Ti2IrRh5 (I4/mmm)

Ti2IrRh5 was modelled from TiIr3 (Pm-3m) by replacing 83.3% of the Ir by Rh in an ordered pattern.

VASP relaxed the cell in r2SCAN, with PBE PAW potentials (Ti_sv, Rh_pv, Ir), a 450 eV cutoff, Gaussian smearing of 0.1 eV. That geometry also served for RPA@r2SCAN (VASP). A copy was also relaxed with the machine-learned potential PET-MAD-S 1.6.

Computing times, on virtual CPUs of a shared Intel Xeon server
Method | k-points | One run
r2SCAN (VASP) | 9×9×9 | not given
r2SCAN (GPAW) | 9×9×9 | 4.5 min on 8 CPUs
RPA@r2SCAN (VASP) | n/a | not given
PET-MAD-S 1.6 | n/a | under 1 s on 1 CPU
One run is the wall time to compute the 8-atom cell from scratch, at fixed geometry with those k-points, plus any analysis of its bands, orbitals and charges, which differs between methods. The RPA's time for a cell covers about twenty starts of its program, on the primitive cell and several k-meshes, which count as one run.

The RPA's numerical error is about 5 meV per atom in a crystal with a clear gap and 15 in one without, or at times three times that, so it doesn't resolve smaller differences. The density of states is a broadened average over interpolated bands, and can be 20% or more from the value at the Fermi level itself.

data_Ti2IrRh5
_symmetry_space_group_name_H-M 'I4/mmm'
_symmetry_Int_Tables_number 139
_cell_length_a 5.411
_cell_length_b 5.411
_cell_length_c 7.679
_cell_angle_alpha 90
_cell_angle_beta 90
_cell_angle_gamma 90
loop_
_atom_site_label
_atom_site_fract_x
_atom_site_fract_y
_atom_site_fract_z
Ti1 0 0.5 0
Rh1 0.25 0.25 0.25
Rh2 0 0 0.5
Ir1 0 0 0

At 0 K, PET-MAD-S 1.6 finds no imaginary vibration in a supercell of 64 atoms. Its r2SCAN energy of mixing from TiIr3 and TiRh3 in the Pm-3m structure is −3 meV/atom. In RPA@r2SCAN (VASP), at the r2SCAN geometry, this crystal's energy of mixing from TiIr3 and TiRh3 in the Pm-3m structure is −15.8 meV/atom.

Formation energy (eV/atom): r2SCAN gives −0.697, RPA@r2SCAN gives −0.658, PET-MAD-S 1.6 gives −0.702
Volume per atom (Å³): r2SCAN gives 14.05, PET-MAD-S 1.6 gives 14.06
Bulk modulus (GPa): PET-MAD-S 1.6 gives 222
Density of states within 0.4 eV of E_F (states/eV per atom): r2SCAN gives 0.82

It has no band gap in r2SCAN.